Relaxed structures: Sn2S3Se

In Sn2S3Se, one Sn atom in 8 (next to 4 S and 2 Se) was replaced by Ga or Bi. All runs used one cell of 24 atoms, in which the atoms and the lattice relaxed.

Sn2S3Se (Ima2), relaxed in PBE (VASP):
{"group": "Ima2", "cell": {"a": 7.624, "b": 10.647, "c": 7.495}, "sites": [["S", "4b", 0.25, 0.0047, 0.9938], ["S", "8c", 0.0117, 0.2449, 0.7532], ["Se", "4b", 0.25, 0.5053, 0.9945], ["Sn", "4a", 0, 0, 0.7535], ["Sn", "4b", 0.25, 0.2496, 0.0017]]}

Ga substituting for Sn (next to 4 S and 2 Se) in Sn2S3Se (Ima2), 1 in 8, spin-polarized, relaxed in PBE (VASP):
24
Lattice="0 0 7.5138 -7.3573 -0.0492 0 -0.0667 -10.6948 0" pbc="T T T"
S -1.873 -10.657 0.046
Sn -1.857 -8.061 0.017
Sn -5.567 -2.683 0.017
S -5.551 -0.087 0.046
Se -5.555 -5.425 0.083
Se -1.869 -5.318 0.083
Ga 0 0 1.685
Sn -3.679 -0.025 1.815
S -0.069 -8.218 1.87
S -3.677 -8.113 1.881
S -3.747 -2.631 1.881
S -7.355 -2.526 1.87
Se -5.64 -10.654 3.811
Sn -1.846 -8.095 3.75
S -1.867 -5.444 3.769
S -5.557 -5.3 3.769
Sn -5.578 -2.649 3.75
Se -1.784 -0.09 3.811
S -3.661 -7.963 5.629
S -0.053 -7.95 5.631
Sn -3.712 -5.372 5.574
Sn -0.033 -5.347 5.576
S -7.371 -2.794 5.631
S -3.763 -2.78 5.629

Bi substituting for Sn (next to 4 S and 2 Se) in Sn2S3Se (Ima2), 1 in 8, relaxed in PBE (VASP):
24
Lattice="0 0 7.473 -7.7046 0.0851 0 0.1189 -10.7669 0" pbc="T T T"
Se -5.722 -5.381 0.044
Se -1.864 -5.301 0.044
S -3.707 -8.107 1.835
S -3.878 -2.575 1.835
Sn -3.852 0.043 1.809
S -0.079 -7.99 1.855
S -7.507 -2.691 1.855
Bi 0 0 1.877
Sn -1.891 -8.002 3.716
Sn -5.695 -2.679 3.716
S -1.872 -5.401 3.791
S -5.714 -5.281 3.791
Se -5.531 -10.699 3.852
Se -2.055 0.017 3.852
S -0.062 -7.989 5.576
S -3.703 -7.948 5.58
Sn 0.059 -5.383 5.579
Sn -3.793 -5.341 5.585
S -7.524 -2.693 5.576
S -3.883 -2.734 5.58
S -1.912 -10.64 7.44
S -5.673 -0.042 7.44
Sn -1.879 -8.024 7.462
Sn -5.706 -2.658 7.462
